Orthorhombic Sn2Ge3C from first principles

The starting structure is that of Ge (Fd-3m), with 1/3 of the Ge replaced by Sn and 1/6 of the Ge replaced by C in one ordered arrangement.

How was it computed?
Our DFT code relaxed the cell in PBEsol, with our DFT code's soft PAW datasets, plane waves to 420 eV, Gaussian smearing of 0.1 eV. A copy was also relaxed with the hybrid HSE06 (our DFT code) and r2SCAN (our DFT code).

Computing times, on virtual CPUs of a shared AMD EPYC server
Method | k-points | One run
PBEsol (our DFT code) | 9×9×9 | 60 s on 1 CPU
r2SCAN (our DFT code) | 9×9×9 | 57 s on 1 CPU
MS-PBEl (VASP) | 9×9×9 | not given
HSE06 (our DFT code) | 7×7×7 | 2 min on 6 CPUs
One run is the wall time to compute the 6-atom cell from scratch, at fixed geometry with those k-points, plus any analysis of its bands, orbitals and charges, which differs between methods.

The formation energy's elemental references include diamond-cubic C. HSE06 tends to make a metal's bands too wide and its moments too large, so a GGA is often nearer to measurement. The density of states is a broadened average over interpolated bands, and can be 20% or more from the value at the Fermi level itself.

Where are the atoms?
The crystal is orthorhombic (Imm2). Its primitive cell in POSCAR format:
Sn2Ge3C
1.0
-3.8934 0 0
0 0 -5.684
1.9467 -5.9334 -2.842
C Ge Sn
1 3 2
Direct
0.5 0.4962 0
0.6372 0.1594 0.2743
0.3628 0.4337 0.7257
0 0.6718 0
0.162 0.8324 0.3241
0.838 0.1565 0.6759

What does the calculation predict?
Formation energy (eV/atom): PBEsol gives 0.411, HSE06 gives 0.465, r2SCAN gives 0.435
Volume per atom (Å³): PBEsol gives 21.88, HSE06 gives 21.98, r2SCAN gives 22.15
Bulk modulus (GPa): PBEsol gives 70, HSE06 gives 73, r2SCAN gives 71
Density of states at E_F (states/eV per atom): PBEsol gives 0.13, HSE06 gives 0.07, r2SCAN gives 0.10
Shear modulus (GPa): PBEsol gives 39, HSE06 gives 48, r2SCAN gives 45
Debye temperature from elasticity (K): PBEsol gives 306, HSE06 gives 337, r2SCAN gives 326
Highest phonon at Γ (cm⁻¹): PBEsol gives 619, HSE06 gives 650, r2SCAN gives 629

It has no band gap in PBEsol. It has none in HSE06 either. The machine-learned potential MACE-MPA-0 has no result, as it relaxes the parent to another structure.

What is known of its stability?
At 0 K, PBEsol finds no imaginary vibration at the zone centre. In PBEsol it is unstable against its elements.